Relaxed structures: In3V3N8

In In3V3N8, every In atom was replaced by Sc or Ga. Each began in the structure of In3V3N8, and the atoms and the lattice relaxed within its symmetry.

Sc3V3N8 (P-6), relaxed in PBE (Quantum ESPRESSO):
{"group": "P-6", "cell": {"a": 8.462, "c": 3.309}, "sites": [["N", "1b", 0, 0, 0.5], ["N", "1c", "1/3", "2/3", 0], ["N", "3j", 0.3195, 0.0376, 0], ["N", "3k", 0.3397, 0.3247, 0.5], ["Sc", "3j", 0.0684, 0.5725, 0], ["V", "3k", 0.2539, 0.0944, 0.5]]}

Ga3V3N8 (P-6), relaxed in PBE (Quantum ESPRESSO):
{"group": "P-6", "cell": {"a": 8.221, "c": 3.169}, "sites": [["Ga", "3j", 0.4102, 0.2415, 0], ["N", "1d", "1/3", "2/3", 0.5], ["N", "1e", "2/3", "1/3", 0], ["N", "3j", 0.0396, 0.3329, 0], ["N", "3k", 0.3151, 0.3062, 0.5], ["V", "3k", 0.1704, 0.4046, 0.5]]}

Ga3V3N8 (P-6), held on the lattice of In3V3N8, relaxed in PBE (Quantum ESPRESSO):
{"group": "P-6", "cell": {"a": 8.65, "c": 3.284}, "sites": [["Ga", "3j", 0.4131, 0.2383, 0], ["N", "1d", "1/3", "2/3", 0.5], ["N", "1e", "2/3", "1/3", 0], ["N", "3j", 0.0556, 0.3385, 0], ["N", "3k", 0.3206, 0.3076, 0.5], ["V", "3k", 0.1819, 0.406, 0.5]]}
